Relaxed structures: TiPd

The amount of Co in TiPd was varied, by putting it in place of one Pd atom in cells of 32, 16 and 8 atoms. In each cell the atoms and the lattice relaxed.

TiPd (Pmma), relaxed in HSEsol:
{"group": "Pmma", "cell": {"a": 4.555, "b": 2.722, "c": 4.82}, "sites": [["Pd", "2f", 0.25, 0.5, 0.3135], ["Ti", "2e", 0.25, 0, 0.7963]]}

Co substituting for Pd in TiPd (Pmma), 6.25% Co, relaxed in r2SCAN:
{"group": "Imm2", "cell": {"a": 9.076, "b": 11.114, "c": 9.7}, "sites": [["Co", "2b", 0, 0.5, 0.0301], ["Pd", "2a", 0, 0, 0.0288], ["Pd", "2a", 0, 0, 0.5327], ["Pd", "2b", 0, 0.5, 0.5302], ["Pd", "4c", 0.2465, 0, 0.2153], ["Pd", "4c", 0.2488, 0, 0.7195], ["Pd", "4d", 0, 0.2492, 0.5293], ["Pd", "4d", 0, 0.2501, 0.0319], ["Pd", "8e", 0.2493, 0.2507, 0.7203], ["Ti", "4d", 0, 0.1252, 0.2761], ["Ti", "4d", 0, 0.1284, 0.7725], ["Ti", "4d", 0, 0.3787, 0.263], ["Ti", "4d", 0, 0.3814, 0.7791], ["Ti", "8e", 0.2413, 0.3803, 0.9792], ["Ti", "8e", 0.2474, 0.373, 0.4767]]}

Co substituting for Pd in TiPd (Pmma), 6.25% Co, relaxed in PBEsol:
{"group": "Imm2", "cell": {"a": 9.021, "b": 11.014, "c": 9.63}, "sites": [["Co", "2b", 0, 0.5, 0.0287], ["Pd", "2a", 0, 0, 0.03], ["Pd", "2a", 0, 0, 0.5326], ["Pd", "2b", 0, 0.5, 0.5311], ["Pd", "4c", 0.247, 0, 0.2156], ["Pd", "4c", 0.249, 0, 0.7188], ["Pd", "4d", 0, 0.2493, 0.5299], ["Pd", "4d", 0, 0.2503, 0.0325], ["Pd", "8e", 0.2491, 0.2506, 0.7196], ["Ti", "4d", 0, 0.1258, 0.2775], ["Ti", "4d", 0, 0.1271, 0.7743], ["Ti", "4d", 0, 0.379, 0.2646], ["Ti", "4d", 0, 0.3799, 0.78], ["Ti", "8e", 0.2416, 0.3799, 0.978], ["Ti", "8e", 0.2475, 0.373, 0.4752]]}

Co substituting for Pd in TiPd (Pmma), 6.25% Co, relaxed in HSE06:
{"group": "Imm2", "cell": {"a": 9.079, "b": 11.076, "c": 9.704}, "sites": [["Co", "2b", 0, 0.5, 0.0376], ["Pd", "2a", 0, 0, 0.0228], ["Pd", "2a", 0, 0, 0.5397], ["Pd", "2b", 0, 0.5, 0.5222], ["Pd", "4c", 0.2487, 0.5, 0.226], ["Pd", "4c", 0.2489, 0, 0.2096], ["Pd", "4d", 0, 0.2496, 0.5287], ["Pd", "4d", 0, 0.2506, 0.0306], ["Pd", "8e", 0.2495, 0.2504, 0.7209], ["Ti", "4d", 0, 0.1164, 0.2761], ["Ti", "4d", 0, 0.1331, 0.7692], ["Ti", "4d", 0, 0.3718, 0.2596], ["Ti", "4d", 0, 0.3866, 0.7788], ["Ti", "8e", 0.2421, 0.3867, 0.9791], ["Ti", "8e", 0.2487, 0.3673, 0.4801]]}

Co substituting for Pd in TiPd (Pmma), 12.5% Co, relaxed in r2SCAN:
{"group": "Fmm2", "cell": {"a": 9.007, "b": 11.157, "c": 9.65}, "sites": [["Co", "4a", 0, 0, 0.9051], ["Pd", "4a", 0, 0, 0.4039], ["Pd", "8b", 0.25, 0.25, 0.0972], ["Pd", "8c", 0, 0.249, 0.4043], ["Pd", "8d", 0.2432, 0, 0.0915], ["Ti", "8c", 0, 0.1169, 0.6537], ["Ti", "8c", 0, 0.1267, 0.14], ["Ti", "16e", 0.2407, 0.1214, 0.8545]]}

Co substituting for Pd in TiPd (Pmma), 12.5% Co, relaxed in PBEsol:
{"group": "Fmm2", "cell": {"a": 8.96, "b": 11.045, "c": 9.581}, "sites": [["Co", "4a", 0, 0, 0.9042], ["Pd", "4a", 0, 0, 0.4049], ["Pd", "8b", 0.25, 0.25, 0.0964], ["Pd", "8c", 0, 0.2492, 0.4051], ["Pd", "8d", 0.2455, 0, 0.0913], ["Ti", "8c", 0, 0.119, 0.6551], ["Ti", "8c", 0, 0.1251, 0.1415], ["Ti", "16e", 0.2417, 0.1218, 0.853]]}

Co substituting for Pd in TiPd (Pmma), 12.5% Co, relaxed in HSE06:
{"group": "Fmm2", "cell": {"a": 8.977, "b": 11.156, "c": 9.659}, "sites": [["Co", "4a", 0, 0, 0.9066], ["Pd", "4a", 0, 0, 0.4022], ["Pd", "8b", 0.25, 0.25, 0.0975], ["Pd", "8c", 0, 0.2489, 0.4032], ["Pd", "8d", 0.2381, 0, 0.0923], ["Ti", "8c", 0, 0.1119, 0.6523], ["Ti", "8c", 0, 0.1303, 0.1376], ["Ti", "16e", 0.2391, 0.1207, 0.8563]]}

Co substituting for Pd in TiPd (Pmma), 25% Co, relaxed in r2SCAN:
8
Lattice="-4.4513 2.7915 0 4.4513 2.7915 0 0 -2.7915 -4.7839" pbc="T T T"
Ti -1.113 -0.01 -3.817
Ti 3.338 0.01 -3.817
Pd -3.28 1.396 -3.284
Pd 1.054 1.396 -3.284
Pd 3.338 1.396 -1.52
Co -1.113 1.396 -1.386
Ti -3.338 2.792 -1.013
Ti 1.113 2.792 -1.013

Co substituting for Pd in TiPd (Pmma), 25% Co, relaxed in PBEsol:
8
Lattice="-4.4397 2.7555 0 4.4397 2.7555 0 0 -2.7555 -4.7534" pbc="T T T"
Ti -1.11 -0.007 -3.806
Ti 3.33 0.007 -3.806
Pd -3.282 1.378 -3.264
Pd 1.062 1.378 -3.264
Pd 3.33 1.378 -1.514
Co -1.11 1.378 -1.376
Ti -3.33 2.756 -0.992
Ti 1.11 2.756 -0.992

Co substituting for Pd in TiPd (Pmma), 25% Co, relaxed in HSEsol:
8
Lattice="-4.3342 2.8064 0 4.3342 2.8064 0 0 -2.8064 -4.7545" pbc="T T T"
Ti -1.084 -0.016 -3.783
Ti 3.251 0.016 -3.783
Pd -3.16 1.403 -3.243
Pd 0.993 1.403 -3.243
Pd 3.251 1.403 -1.535
Co -1.084 1.403 -1.382
Ti -3.251 2.806 -1.025
Ti 1.084 2.806 -1.025

Co substituting for Pd in TiPd (Pmma), 25% Co, relaxed in HSE06:
8
Lattice="-4.3605 2.8479 0 4.3605 2.8479 0 0 -2.8479 -4.7911" pbc="T T T"
Ti -1.09 -0.016 -3.8
Ti 3.27 0.016 -3.8
Pd -3.17 1.424 -3.269
Pd 0.99 1.424 -3.269
Pd 3.27 1.424 -1.551
Co -1.09 1.424 -1.396
Ti -3.27 2.848 -1.039
Ti 1.09 2.848 -1.039
